Computed properties of Mg2Zn3SSeTe3 (Cm)

This crystal was built from Zn5SSeTe3 (Cm; itself made from ZnTe by substitution) by replacing 40% of the Zn by Mg in an ordered pattern.

How was it computed?
r2SCAN: meta-GGA DFT (our DFT code), gave the structure
G0W0@PBEsol: many-body GW (VASP), at the r2SCAN geometry

Computing times, on virtual CPUs of a shared Intel Xeon server
Method | k-points | One run
r2SCAN (our DFT code) | 6×6×6 | 2.5 min on 2 CPUs
SCAN+rVV10 (VASP) | 6×6×6 | not given
M08-SO (VASP) | 3×3×3 | not given
HSE06 (VASP) | 3×3×3 | not given
G0W0@PBEsol (VASP) | 3×3×3 | not given
evGW@r2SCAN (VASP) | 2×2×2 | not given
One run is the wall time to compute the 10-atom cell from scratch, at fixed geometry with those k-points, plus any analysis of its bands, orbitals and charges, which differs between methods.

The G0W0@PBEsol gap is rough, as its basis and k-mesh aren't fully converged. Spin-orbit coupling is left out of the properties listed below, though the crystal holds Te. The formation energy's elemental references include the S8 molecule.

What does the calculation predict?
Property | r2SCAN | G0W0@PBEsol
Band gap (eV) | 1.73 | 2.24
Formation energy (eV/atom) | −0.866 | n/a
Volume per atom (Å³) | 27.05 | n/a
Mean static permittivity | 9.2 | n/a

In r2SCAN the gap is direct; the valence edge is mainly Te p. evGW@r2SCAN tends to overestimate gaps. The self-consistent evGW@r2SCAN in the program VASP gives a band gap of 2.88 eV. M08-SO typically makes a semiconductor's gap 1.7 eV too wide. The hybrid M08-SO in the program VASP disagrees on the band gap, giving 3.66 eV. Local-orbital AM05 in the program SIESTA disagrees on the formation energy, giving −0.624 eV/atom.

What is known of its stability?
At 0 K, r2SCAN finds no imaginary vibration at the zone centre. Its r2SCAN energy of mixing from Zn5SSeTe3 and Mg5SSeTe3 in the Cm structure is +34 meV/atom.

Where are the atoms?
The crystal is monoclinic (Cm). Its primitive cell in fractional coordinates:
a, b, c = 4.232, 7.392, 9.435 Å; α, β, γ = 75.94°, 102.96°, 106.63°
S 0.1978 0.369 0.0267
Mg 0.1933 0.1282 0.2584
Mg 0.7927 0.8851 0.7004
Zn 0.3856 0.6664 0.1048
Zn 0.0086 0.4966 0.5207
Zn 0.6134 0.3218 0.905
Se 0.5981 0.5366 0.6597
Te 0.8012 0.1595 0.443
Te 0.4144 0.9562 0.8726
Te 0.9948 0.7308 0.2588